Crystal record: MgZnIr4O8 (F-43m)

This crystal was built from MgZnRh4O8 (F-43m; itself made from MgRh2O4 by substitution) by replacing Rh by Ir.

Method
Structure relaxed by PBEsol in the program GPAW. Also run on that structure: the hybrid HSE06@PBE (GPAW). Relaxed separately: PBEsol+U (VASP; U = 4 eV on Co d, U = 7.5 eV on Zn d).

Computing times, on virtual CPUs of a shared server
Method | k-points | One run
PBEsol (GPAW) | 5×5×5 | 2.2 min on 6 CPUs
PBEsol+U (VASP) | 5×5×5 | not given
TPSS (VASP) | 5×5×5 | not given
HSE06@PBE (GPAW) | 3×3×3 | 3.6 min on 4 CPUs
One run is the wall time to compute the 14-atom cell from scratch, at fixed geometry with those k-points, plus any analysis of its bands, orbitals and charges, which differs between methods.

Spin-orbit coupling is left out of the properties listed below, though the crystal holds Ir.

Structure
The crystal is cubic (F-43m). Its primitive cell in extended XYZ format, in Å:
14
Lattice="0 4.3139 -4.3139 4.3139 4.3139 0 4.3139 0 -4.3139" pbc="T T T"
O 5.293 7.649 -5.293
O 5.492 5.492 -3.135
O 3.135 5.492 -5.492
O 3.135 3.135 -3.135
O 7.649 5.293 -5.293
O 7.649 7.649 -7.649
O 5.492 3.135 -5.492
O 5.293 5.293 -7.649
Mg 4.314 4.314 -4.314
Zn 6.471 6.471 -6.471
Ir 3.234 3.234 -1.08
Ir 3.234 1.08 -3.234
Ir 1.08 1.08 -1.08
Ir 1.08 3.234 -3.234

Mg has 4 O at 2.04 Å; Zn has 4 O at 2.04 Å; Ir has 6 O at 2.06 Å.

Properties
Property | PBEsol | HSE06@PBE | PBEsol+U
Band gap (eV) | 0.66 | 2.25 | 0.78
Formation energy (eV/atom) | −0.861 | n/a | n/a
Volume per atom (Å³) | 11.47 | n/a | 11.38
Harmonic-mean electron mass (m_e) | n/a | n/a | 0.481

In PBEsol the valence edge is mainly Ir d and O p.

Stability
At 0 K, the machine-learned potential SevenNet-0+D3(BJ) finds it unstable, with imaginary vibration at the zone centre (down to 59i cm⁻¹).